Relaxed structures: CdO

In CdO, one Cd atom in 16 was replaced by Cr, In or Sb. All runs used one cell of 32 atoms, in which the atoms and the lattice relaxed.

Cr substituting for Cd in CdO (Fm-3m), 1 in 16, spin-polarized, relaxed in LDA (Quantum ESPRESSO):
{"group": "Im-3m", "cell": {"a": 9.249}, "sites": [["Cd", "6b", 0, 0, 0.5], ["Cd", "24h", 0, 0.2483, 0.2483], ["Cr", "2a", 0, 0, 0], ["O", "8c", 0.25, 0.25, 0.25], ["O", "12d", 0, 0.25, 0.5], ["O", "12e", 0, 0, 0.219]]}

In substituting for Cd in CdO (Fm-3m), 1 in 16, relaxed in LDA (Quantum ESPRESSO):
{"group": "Im-3m", "cell": {"a": 9.297}, "sites": [["Cd", "6b", 0, 0, 0.5], ["Cd", "24h", 0, 0.2507, 0.2507], ["In", "2a", 0, 0, 0], ["O", "8c", 0.25, 0.25, 0.25], ["O", "12d", 0, 0.25, 0.5], ["O", "12e", 0, 0, 0.2371]]}

Sb substituting for Cd in CdO (Fm-3m), 1 in 16, relaxed in LDA (Quantum ESPRESSO):
{"group": "R3m", "cell": {"a": 13.217, "c": 8.09}, "sites": [["Cd", "9b", 0.0022, 0.5011, 0.9985], ["Cd", "9b", 0.0836, 0.1672, 0.6673], ["Cd", "9b", 0.1692, 0.0846, 0.3402], ["Cd", "18c", 0.0815, 0.4134, 0.6655], ["O", "3a", 0, 0, 0.5033], ["O", "9b", 0.0005, 0.5002, 0.5014], ["O", "9b", 0.0778, 0.1555, 0.1607], ["O", "9b", 0.1741, 0.087, 0.8303], ["O", "18c", 0.0838, 0.4161, 0.1648], ["Sb", "3a", 0, 0, 0.0065]]}
